Relaxed structures: InGaSe2

In a sheet of InGaSe2, every Se atom was replaced by S or Te. Each began in the structure of InGaSe2, and the atoms and the in-plane lattice relaxed within its symmetry.

A sheet of InGaSe2, relaxed in r2SCAN+D4 (VASP):
4
Lattice="3.8802 0 0 -1.9401 3.3604 0 0 0 18.1327" pbc="T T F"
Se 0 2.24 6.53
Ga 1.94 1.12 7.643
In 1.94 1.12 10.26
Se 0 2.24 11.604

A sheet of InGaSe2, relaxed in PBEsol+D3 (SIESTA):
4
Lattice="3.8719 0 0 -1.9359 3.3532 0 0 0 18.1327" pbc="T T F"
Se 0 2.235 6.508
Ga 1.936 1.118 7.654
In 1.936 1.118 10.25
Se 0 2.235 11.624

A sheet of InGaS2, relaxed in r2SCAN+D4 (VASP):
4
Lattice="3.7114 0 0 -1.8557 3.2141 0 0 0 17.8987" pbc="T T F"
S 0 2.143 6.504
Ga 1.856 1.071 7.525
In 1.856 1.071 10.145
S 0 2.143 11.406

A sheet of InGaS2, relaxed in PBEsol+D3 (SIESTA):
4
Lattice="3.6932 0 0 -1.8466 3.1984 0 0 0 17.8987" pbc="T T F"
S 0 2.132 6.472
Ga 1.847 1.066 7.534
In 1.847 1.066 10.138
S 0 2.132 11.436

A sheet of InGaTe2, relaxed in PBEsol+D3 (SIESTA):
4
Lattice="4.1688 0 0 -2.0844 3.6103 0 0 0 18.5281" pbc="T T F"
Te 0 2.407 6.61
Ga 2.084 1.203 7.853
In 2.084 1.203 10.442
Te 0 2.407 11.906

A sheet of InGaS2, held on the lattice of InGaSe2, relaxed in r2SCAN+D4 (VASP):
4
Lattice="3.8799 0 0 -1.94 3.3601 0 0 0 18.1327" pbc="T T F"
S 0 2.24 6.698
Ga 1.94 1.12 7.642
In 1.94 1.12 10.268
S 0 2.24 11.429

A sheet of InGaS2, held on the lattice of InGaSe2, relaxed in PBEsol+D3 (SIESTA):
4
Lattice="3.8719 0 0 -1.936 3.3532 0 0 0 18.1327" pbc="T T F"
S 0 2.235 6.671
Ga 1.936 1.118 7.651
In 1.936 1.118 10.259
S 0 2.235 11.455
